Crystal record: Fe7Pd (R-3m)

This crystal was modelled from Fe7Co (R-3m) by replacing Co by Pd.

How was it computed?
The geometry is from r2SCAN (our DFT code, 500 eV cutoff) under symmetry constraints. Values from the hybrid HSE06 (our DFT code) and PBEsol (our DFT code) follow a separate relaxation.

Computing times, on virtual CPUs of a shared AMD EPYC server
Method | k-points | One run
r2SCAN (our DFT code) | 10×10×10 | 2 min on 2 CPUs
PBEsol (our DFT code) | 10×10×10 | 1.7 min on 1 CPU
SCAN+rVV10 (VASP) | 10×10×10 | not given
rSCAN (VASP) | 10×10×10 | not given
HSE06 (our DFT code) | 8×8×8 | 56 s on 16 CPUs
HISS (our DFT code) | 8×8×8 | 64 s on 16 CPUs
PBEsol+DMFT (w2dynamics) | 10×10×10 | not given
One run is the wall time to compute the 8-atom cell from scratch, at fixed geometry with those k-points, plus any analysis of its bands, orbitals and charges, which differs between methods. DMFT's k-points and times are for primitive cells, which can have fewer atoms, and one run covers its bands and all the iterations of its loop.

r2SCAN tends to overstate a metal's moments. HSE06 tends to make a metal's bands too wide and its moments too large, so a GGA is often nearer to measurement. Bulk Fe7Pd was computed with parallel spins. At its relaxed geometry under PBEsol, the lower of two antiparallel starts ends about 25 meV per magnetic atom higher, and no other order was tried.

Where are the atoms?
The crystal is trigonal (R-3m). Its primitive cell in extended XYZ format, in Å:
8
Lattice="-4.1193 0 0 2.0597 3.5674 0 0 -2.3783 -6.6967" pbc="T T T"
Fe 0 0 0
Fe -2.06 1.189 -4.252
Fe 0 0 -2.445
Fe -2.06 1.189 -1.65
Fe 0 0 -5.047
Fe -2.06 -1.189 -5.916
Fe 0 2.378 -0.78
Pd -2.06 -1.189 -3.348

What does the calculation predict?
Method | Formation energy (eV/atom) | Spin moment per atom (μB) | Volume per atom (Å³) | Bulk modulus (GPa)
r2SCAN | −0.017 | 2.48 | 12.30 | n/a
HSE06 | −0.092 | 2.66 | 12.83 | n/a
PBEsol | 0.074 | 2.27 | 11.74 | 175

It has no band gap in r2SCAN, and the states at the Fermi level are mainly Fe d. It has none in HSE06 or HISS either. The machine-learned potential SevenNet-l3i5 disagrees on the bulk modulus, giving 231 GPa. Local-orbital PBEsol in the program CP2K has no result, as it didn't converge within the allowed steps. Dynamical mean-field theory (PBEsol+DMFT in w2dynamics; U = 6.6 eV and J = 0.82 eV on Fe d; U = 5.1 eV and J = 0.7 eV on Pd d) describes the paramagnet at 600 K. Such results depend on U and J. The paramagnet is a bad metal, in which d electrons of Fe scatter too strongly to form quasiparticles, so it has no mass enhancement. It has unscreened d moments of up to 2.4 μB.

What is known of its stability?
At 0 K, r2SCAN finds no imaginary vibration at the zone centre.